Relaxed structures: WVS4

In WVS4, one W atom in 4 was replaced by Cr, Fe or In. All runs used one cell of 24 atoms, in which the atoms and the lattice relaxed.

Cr substituting for W in WVS4 (P-6m2), 1 in 4, spin-polarized, relaxed in PBE+D3(BJ) (VASP):
{"group": "P-6m2", "cell": {"a": 6.26, "c": 11.815}, "sites": [["Cr", "1a", 0, 0, 0], ["S", "2g", 0, 0, 0.3746], ["S", "2i", "2/3", "1/3", 0.1337], ["S", "6n", 0.0003, 0.5001, 0.3744], ["S", "6n", 0.1613, 0.3225, 0.1296], ["V", "1f", "2/3", "1/3", 0.5], ["V", "3k", 0.1667, 0.3334, 0.5], ["W", "3j", 0.5, 0, 0]]}

Fe substituting for W in WVS4 (P-6m2), 1 in 4, spin-polarized, relaxed in PBE+D3(BJ) (VASP):
{"group": "P-6m2", "cell": {"a": 6.274, "c": 11.734}, "sites": [["Fe", "1a", 0, 0, 0], ["S", "2g", 0, 0, 0.3744], ["S", "2i", "2/3", "1/3", 0.1349], ["S", "6n", 0.0004, 0.5002, 0.3739], ["S", "6n", 0.1611, 0.3223, 0.13], ["V", "1f", "2/3", "1/3", 0.5], ["V", "3k", 0.1667, 0.3334, 0.5], ["W", "3j", 0.5005, 0.001, 0]]}

In substituting for W in WVS4 (P-6m2), 1 in 4, spin-polarized, relaxed in PBE+D3(BJ) (VASP):
{"group": "P-6m2", "cell": {"a": 6.443, "c": 11.748}, "sites": [["In", "1a", 0, 0, 0], ["S", "2g", 0, 0, 0.3757], ["S", "2i", "2/3", "1/3", 0.1297], ["S", "6n", 0.1766, 0.3533, 0.1374], ["S", "6n", 0.5001, 0.0002, 0.3759], ["V", "1f", "2/3", "1/3", 0.5], ["V", "3k", 0.1667, 0.3333, 0.5], ["W", "3j", 0.007, 0.5035, 0]]}
